Relaxed structures: K3Sb

In K3Sb, every K atom was replaced by Li or Rb. Each began in the structure of K3Sb, and the atoms and the lattice relaxed within its symmetry.

K3Sb (Fm-3m), relaxed in PBEsol (VASP):
{"group": "Fm-3m", "cell": {"a": 8.398}, "sites": [["K", "4b", 0, 0, 0.5], ["K", "8c", 0.25, 0.25, 0.25], ["Sb", "4a", 0, 0, 0]]}

K3Sb (Fm-3m), relaxed in PBEsol+D3(BJ) (GPAW):
{"group": "Fm-3m", "cell": {"a": 8.136}, "sites": [["K", "4b", 0, 0, 0.5], ["K", "8c", 0.25, 0.25, 0.25], ["Sb", "4a", 0, 0, 0]]}

Rb3Sb (Fm-3m), relaxed in PBEsol (VASP):
{"group": "Fm-3m", "cell": {"a": 8.756}, "sites": [["Rb", "4b", 0, 0, 0.5], ["Rb", "8c", 0.25, 0.25, 0.25], ["Sb", "4a", 0, 0, 0]]}

Rb3Sb (Fm-3m), relaxed in PBEsol+D3(BJ) (GPAW):
{"group": "Fm-3m", "cell": {"a": 8.489}, "sites": [["Rb", "4b", 0, 0, 0.5], ["Rb", "8c", 0.25, 0.25, 0.25], ["Sb", "4a", 0, 0, 0]]}

Rb3Sb (Fm-3m), held on the lattice of K3Sb, relaxed in PBEsol (VASP) (doubtful):
{"group": "Fm-3m", "cell": {"a": 8.398}, "sites": [["Rb", "4b", 0, 0, 0.5], ["Rb", "8c", 0.25, 0.25, 0.25], ["Sb", "4a", 0, 0, 0]]}

Rb3Sb (Fm-3m), held on the lattice of K3Sb, relaxed in PBEsol+D3(BJ) (GPAW):
{"group": "Fm-3m", "cell": {"a": 8.136}, "sites": [["Rb", "4b", 0, 0, 0.5], ["Rb", "8c", 0.25, 0.25, 0.25], ["Sb", "4a", 0, 0, 0]]}

Rb3Sb (Fm-3m), held on the lattice of K3Sb, relaxed in r2SCAN (VASP):
{"group": "Fm-3m", "cell": {"a": 8.459}, "sites": [["Rb", "4b", 0, 0, 0.5], ["Rb", "8c", 0.25, 0.25, 0.25], ["Sb", "4a", 0, 0, 0]]}
